Relaxed structures from a DFT study of interstitial F in BAs (F-43m)

They can include metastable forms, forms that only their symmetry keeps from distorting, and reference structures, such as a clean host or a free molecule. Many lattices were held, and may come from another functional.

A supercell with the defect (32 As, 32 B and 1 F atoms, charge -1), relaxed in r2SCAN:
65
Lattice="0 9.573 0 -9.573 0 0 0 0 9.573" pbc="T T T"
F -7.18 0 0
B -4.729 0.001 -0.001
B -2.392 2.404 -0.001
B -7.179 7.125 -0.001
As -8.411 1.23 1.231
As -3.575 1.198 1.199
As -5.982 3.605 1.199
As -1.201 3.593 1.201
As -8.379 5.967 1.199
As -3.586 5.978 1.201
As -5.95 8.342 1.231
As -1.213 8.374 1.199
B -7.179 0.001 2.448
B -2.392 0.001 2.402
B -4.789 2.391 2.389
B -0.021 2.416 2.414
B -7.179 4.787 2.402
B -2.392 4.787 2.388
B -9.569 7.184 2.389
B -4.763 7.159 2.414
As -5.982 1.197 3.606
As -1.201 1.199 3.595
As -8.38 3.593 3.595
As -3.592 3.588 3.589
As -5.981 5.978 3.595
As -1.196 5.984 3.589
As -8.379 8.374 3.606
As -3.586 8.372 3.595
B -4.776 0.001 4.786
B -0.009 0.001 4.786
B -7.179 2.404 4.786
B -2.392 2.39 4.786
B -9.568 4.787 4.786
B -4.79 4.787 4.786
B -7.179 7.171 4.786
B -2.392 7.185 4.786
As -8.379 1.197 5.969
As -3.586 1.199 5.98
As -5.981 3.593 5.98
As -1.196 3.588 5.985
As -8.38 5.978 5.98
As -3.592 5.984 5.985
As -5.982 8.374 5.969
As -1.201 8.372 5.98
B -7.179 0.001 7.123
B -2.392 0.001 7.169
B -9.569 2.391 7.182
B -4.763 2.416 7.157
B -7.179 4.787 7.169
B -2.392 4.787 7.183
B -4.789 7.184 7.182
B -0.021 7.158 7.157
As -5.95 1.23 8.343
As -8.411 8.342 8.343
As -1.213 1.197 8.376
As -8.379 3.604 8.376
As -3.586 3.593 8.374
As -5.982 5.967 8.376
As -1.202 5.978 8.374
As -3.575 8.374 8.376
B -0.055 0.001 9.572
B -7.179 2.45 9.572
B -4.776 4.787 9.572
B -0.009 4.787 9.572
B -2.392 7.171 9.572

A supercell with the defect (108 As, 108 B and 1 F atoms, charge -1), relaxed in r2SCAN:
217
Lattice="0 14.3596 0 -14.3596 0 0 0 0 14.3596" pbc="T T T"
F -11.967 -0.001 0.001
B -9.514 0 0
B -4.786 0 0
B -0.058 0.001 -0.001
B -7.172 2.401 0
B -2.4 2.402 -0.001
B -11.966 2.452 0
B -9.565 4.794 0
B -4.786 4.792 0
B -0.008 4.794 -0.001
B -11.966 7.18 0
B -7.174 7.18 0
B -2.398 7.18 0
B -9.565 9.566 -0.001
B -4.786 9.568 0
B -0.007 9.566 0
B -11.966 11.908 0
B -7.172 11.959 -0.001
B -2.4 11.959 0
As -13.199 1.232 1.232
As -8.358 1.199 1.199
As -3.591 1.198 1.198
As -10.768 3.608 1.199
As -5.98 3.594 1.196
As -1.206 3.599 1.203
As -13.164 5.984 1.198
As -8.372 5.986 1.196
As -3.593 5.987 1.198
As -10.768 8.375 1.198
As -5.98 8.373 1.198
As -1.201 8.373 1.196
As -13.165 10.752 1.199
As -8.367 10.761 1.203
As -3.593 10.765 1.196
As -10.734 13.127 1.232
As -5.982 13.161 1.198
As -1.215 13.161 1.199
B -7.172 0.001 2.401
B -2.4 0 2.401
B -9.576 2.391 2.39
B -4.787 2.395 2.394
B -0.026 2.421 2.42
B -11.966 4.794 2.401
B -7.179 4.787 2.393
B -2.4 4.794 2.392
B -9.571 7.18 2.394
B -4.786 7.18 2.393
B -0.001 7.181 2.394
B -11.966 9.566 2.401
B -7.172 9.566 2.392
B -2.393 9.573 2.393
B -9.546 11.94 2.42
B -14.356 11.97 2.39
B -4.785 11.965 2.394
B -11.966 0 2.451
As -10.768 1.199 3.608
As -5.98 1.196 3.594
As -1.206 1.203 3.599
As -13.169 3.599 3.599
As -8.379 3.587 3.588
As -3.591 3.591 3.591
As -10.771 5.987 3.594
As -5.983 5.983 3.591
As -1.198 5.984 3.591
As -13.162 8.373 3.594
As -8.375 8.375 3.591
As -3.59 8.377 3.59
As -10.764 10.761 3.599
As -5.982 10.768 3.591
As -1.194 10.772 3.588
As -13.165 13.161 3.608
As -8.367 13.157 3.599
As -3.593 13.164 3.594
B -9.565 0.001 4.793
B -4.786 0 4.791
B -0.007 0 4.793
B -11.966 2.402 4.793
B -7.179 2.394 4.787
B -2.4 2.393 4.793
B -9.573 4.787 4.787
B -4.787 4.787 4.787
B 0.001 4.794 4.793
B -11.966 7.18 4.791
B -7.179 7.179 4.787
B -2.393 7.181 4.787
B -9.574 9.566 4.793
B -4.785 9.573 4.787
B 0 9.573 4.786
B -11.966 11.959 4.793
B -7.172 11.968 4.793
B -2.393 11.967 4.786
As -13.164 1.198 5.985
As -8.372 1.196 5.987
As -3.594 1.198 5.987
As -10.771 3.594 5.987
As -5.984 3.59 5.983
As -1.198 3.591 5.984
As -13.164 5.987 5.987
As -8.376 5.983 5.983
As -3.59 5.983 5.983
As -10.769 8.373 5.987
As -5.983 8.376 5.983
As -1.197 8.377 5.983
As -13.162 10.765 5.986
As -8.375 10.768 5.984
As -3.59 10.769 5.983
As -10.768 13.161 5.985
As -5.98 13.162 5.987
As -1.201 13.164 5.986
B -11.966 0 7.179
B -7.174 0 7.18
B -2.398 0 7.179
B -9.572 2.395 7.179
B -4.787 2.394 7.18
B -0.001 2.395 7.18
B -11.966 4.792 7.18
B -7.179 4.787 7.179
B -2.393 4.787 7.18
B -9.573 7.18 7.18
B -4.786 7.18 7.18
B 0 7.18 7.179
B -11.966 9.568 7.179
B -7.179 9.573 7.18
B -2.393 9.573 7.179
B -9.571 11.965 7.18
B -4.786 11.966 7.179
B -0.001 11.965 7.179
As -10.769 1.198 8.375
As -5.98 1.197 8.373
As -1.201 1.196 8.373
As -13.162 3.594 8.373
As -8.376 3.591 8.376
As -3.59 3.59 8.377
As -10.769 5.986 8.373
As -5.983 5.983 8.377
As -1.197 5.983 8.377
As -13.164 8.373 8.373
As -8.376 8.376 8.377
As -3.59 8.376 8.376
As -10.771 10.765 8.373
As -5.983 10.769 8.377
As -1.198 10.768 8.375
As -13.164 13.161 8.375
As -8.372 13.164 8.373
As -3.593 13.162 8.373
B -9.565 0 9.566
B -4.786 0 9.568
B -0.008 0.001 9.565
B -11.967 2.401 9.566
B -7.173 2.392 9.566
B -2.393 2.394 9.572
B -9.574 4.793 9.566
B -4.786 4.787 9.573
B 0 4.787 9.572
B -11.966 7.18 9.568
B -7.179 7.18 9.573
B -2.393 7.179 9.572
B -9.573 9.573 9.572
B -4.787 9.573 9.572
B 0.001 9.566 9.565
B -11.966 11.959 9.565
B -7.179 11.966 9.572
B -2.4 11.968 9.565
As -13.166 1.198 10.752
As -8.368 1.202 10.762
As -3.594 1.196 10.766
As -10.764 3.598 10.762
As -5.983 3.591 10.769
As -1.195 3.587 10.772
As -13.162 5.986 10.766
As -8.376 5.983 10.769
As -3.59 5.983 10.769
As -10.771 8.373 10.766
As -5.984 8.376 10.769
As -1.198 8.375 10.769
As -13.169 10.761 10.761
As -8.379 10.772 10.772
As -3.591 10.768 10.769
As -10.768 13.16 10.752
As -5.98 13.164 10.766
As -1.206 13.157 10.761
B -11.966 0 11.907
B -9.547 2.419 11.94
B -0.026 11.94 11.939
B -7.172 0 11.958
B -2.4 0.001 11.958
B -14.357 2.391 11.969
B -4.786 2.395 11.965
B -11.967 4.794 11.958
B -7.173 4.793 11.967
B -2.393 4.787 11.966
B -9.572 7.18 11.965
B -4.787 7.18 11.966
B -0.001 7.18 11.965
B -11.966 9.566 11.958
B -7.179 9.573 11.966
B -2.4 9.566 11.967
B -9.576 11.969 11.969
B -4.787 11.965 11.965
As -10.736 1.23 13.129
As -13.199 13.127 13.127
As -5.982 1.198 13.162
As -1.215 1.199 13.161
As -13.166 3.608 13.161
As -8.368 3.598 13.158
As -3.594 3.594 13.164
As -10.769 5.984 13.162
As -5.98 5.986 13.162
As -1.201 5.987 13.164
As -13.164 8.375 13.162
As -8.372 8.373 13.164
As -3.594 8.373 13.162
As -10.768 10.751 13.161
As -5.98 10.765 13.164
As -1.206 10.761 13.157
As -8.358 13.16 13.161
As -3.591 13.161 13.162

A supercell with the defect (32 As, 32 B and 1 F atoms, charge -1), relaxed in HSE06 with r2SCAN's correction to the forces for the k-mesh:
65
Lattice="0 9.5368 0 -9.5368 0 0 0 0 9.5368" pbc="T T T"
F -7.152 0 0
As -8.379 1.224 1.226
As -3.562 1.193 1.195
As -5.96 3.591 1.195
As -1.197 3.579 1.196
As -8.347 5.944 1.195
As -3.573 5.956 1.196
As -5.928 8.311 1.226
As -1.208 8.342 1.195
B -7.151 0.001 2.438
B -2.383 0.001 2.392
B -4.77 2.382 2.38
B -0.021 2.407 2.405
B -7.151 4.769 2.392
B -2.383 4.77 2.379
B -4.746 7.132 2.405
B -9.532 7.157 2.38
As -5.96 1.193 3.592
As -1.197 1.194 3.581
As -8.348 3.579 3.581
As -3.578 3.574 3.576
As -5.959 5.956 3.581
As -1.192 5.961 3.576
As -8.347 8.342 3.593
As -3.573 8.341 3.581
B -4.758 0.001 4.767
B -0.008 0.001 4.767
B -7.151 2.395 4.767
B -2.383 2.381 4.767
B -9.531 4.77 4.767
B -4.772 4.77 4.767
B -7.152 7.144 4.767
B -2.383 7.158 4.767
As -8.347 1.193 5.946
As -5.96 8.342 5.946
As -3.573 1.194 5.957
As -5.959 3.579 5.958
As -1.192 3.574 5.963
As -8.349 5.956 5.958
As -3.578 5.961 5.963
As -1.197 8.341 5.958
B -7.151 0.001 7.097
B -2.383 0.001 7.142
B -4.745 2.407 7.129
B -7.151 4.77 7.142
B -0.021 7.132 7.13
B -9.532 2.382 7.155
B -2.383 4.77 7.156
B -4.77 7.157 7.155
As -5.928 1.225 8.312
As -1.208 1.193 8.344
As -8.347 3.591 8.344
As -3.573 3.579 8.343
As -5.96 5.944 8.344
As -1.197 5.956 8.343
As -8.379 8.31 8.312
As -3.562 8.342 8.344
B -4.713 0.001 9.536
B -0.053 0.001 9.536
B -7.151 2.44 9.536
B -2.383 2.395 9.536
B -4.758 4.77 9.536
B -0.008 4.769 9.536
B -7.151 7.099 9.536
B -2.383 7.144 9.536

A supercell with the defect (32 As, 32 B and 1 F atoms, charge -1), relaxed in PBEsol with r2SCAN's correction to the forces for the k-mesh:
65
Lattice="0 9.5552 0 -9.5552 0 0 0 0 9.5552" pbc="T T T"
F -7.168 9.554 0.001
As -8.398 1.23 1.231
As -3.569 1.195 1.197
As -5.971 3.597 1.197
As -1.2 3.587 1.198
As -8.363 5.956 1.197
As -3.579 5.967 1.198
As -5.937 8.324 1.231
As -1.21 8.358 1.197
B -7.165 0.001 2.441
B -2.388 0.001 2.397
B -4.78 2.386 2.384
B -0.024 2.415 2.413
B -7.165 4.779 2.397
B -2.388 4.779 2.384
B -4.751 7.142 2.413
B -9.551 7.171 2.384
As -5.971 1.195 3.599
As -1.2 1.197 3.589
As -8.365 3.587 3.589
As -3.586 3.581 3.583
As -5.97 5.967 3.589
As -1.194 5.973 3.582
As -8.363 8.358 3.599
As -3.579 8.357 3.589
B -4.767 0.001 4.776
B -0.008 0.001 4.776
B -7.165 2.399 4.776
B -2.388 2.386 4.777
B -9.55 4.779 4.776
B -4.781 4.779 4.777
B -7.165 7.158 4.776
B -2.388 7.172 4.776
As -8.363 1.195 5.958
As -3.58 1.197 5.968
As -5.97 3.587 5.968
As -1.194 3.581 5.974
As -8.365 5.967 5.968
As -3.586 5.973 5.974
As -5.971 8.358 5.958
As -1.2 8.357 5.968
B -7.165 0.001 7.112
B -4.751 2.415 7.14
B -0.024 7.142 7.14
B -2.388 0.001 7.156
B -9.551 2.386 7.169
B -7.165 4.779 7.156
B -2.388 4.779 7.169
B -4.78 7.171 7.169
As -5.937 1.23 8.326
As -8.398 8.324 8.325
As -1.21 1.195 8.36
As -8.363 3.597 8.36
As -3.58 3.587 8.359
As -5.971 5.956 8.36
As -1.2 5.967 8.359
As -3.569 8.358 8.36
B -4.723 0.001 9.554
B -0.052 0.001 9.554
B -7.165 2.443 9.554
B -2.388 2.399 9.554
B -4.767 4.779 9.554
B -0.008 4.779 9.554
B -7.165 7.114 9.554
B -2.388 7.158 9.554
